Cubic HfSi7 from first principles

This crystal was built from HfGa7 (Fm-3m) by replacing Ga by Si.

r2SCAN: meta-GGA DFT (our DFT code), gave the structure
HSE06: hybrid DFT (our DFT code), relaxed for itself
PBEsol: plane-wave DFT (our DFT code), relaxed for itself
PET-OMat-S: machine-learned potential, relaxed for itself

Computing times, on virtual CPUs of a shared AMD EPYC server
Method | k-points | One run
r2SCAN (our DFT code) | 8×8×8 | 24 s on 1 CPU
PBEsol (our DFT code) | 8×8×8 | 18 s on 1 CPU
r2SCAN+SOC (our DFT code) | 8×8×8 | 35 s on 1 CPU
OFR2 (VASP) | 8×8×8 | not given
HSE06 (our DFT code) | 7×7×7 | 30 s on 4 CPUs
PET-OMat-S | n/a | under 1 s on 1 CPU
One run is the wall time to compute the 8-atom cell from scratch, at fixed geometry with those k-points, plus any analysis of its bands, orbitals and charges, which differs between methods.

A machine-learned potential finds that this structure, once disturbed, distorts and gains at least 191 meV per atom. HSE06 tends to make a metal's bands too wide and its moments too large, so a GGA is often nearer to measurement. The density of states is a broadened average over interpolated bands, and can be 20% or more from the value at the Fermi level itself.

Property | Method and value
Formation energy (eV/atom) | r2SCAN gives 0.356, HSE06 gives 0.307, PBEsol gives 0.088, PET-OMat-S gives 0.249
Volume per atom (Å³) | r2SCAN gives 14.76, HSE06 gives 14.92, PBEsol gives 14.73, PET-OMat-S gives 15.17
Bulk modulus (GPa) | HSE06 gives 109, PBEsol gives 113, PET-OMat-S gives 97
Density of states at E_F (states/eV per atom) | r2SCAN gives 0.35, HSE06 gives 0.35, PBEsol gives 0.38

It has no band gap in r2SCAN, and the states at the Fermi level are mainly Si p and Hf d. It has none in HSE06 either.

At 0 K, PBEsol finds it unstable, with imaginary vibration at the zone centre (down to 118i cm⁻¹). In r2SCAN it is unstable against its elements.

The crystal is cubic (Fm-3m). Its primitive cell in extended XYZ format, in Å:
8
Lattice="0 3.8938 3.8938 3.8938 0 3.8938 3.8938 3.8938 0" pbc="T T T"
Si 3.894 3.894 3.894
Si 0 1.947 1.947
Si 1.947 3.894 1.947
Si 3.894 1.947 1.947
Si 1.947 0 1.947
Si 1.947 1.947 3.894
Si 1.947 1.947 0
Hf 0 0 0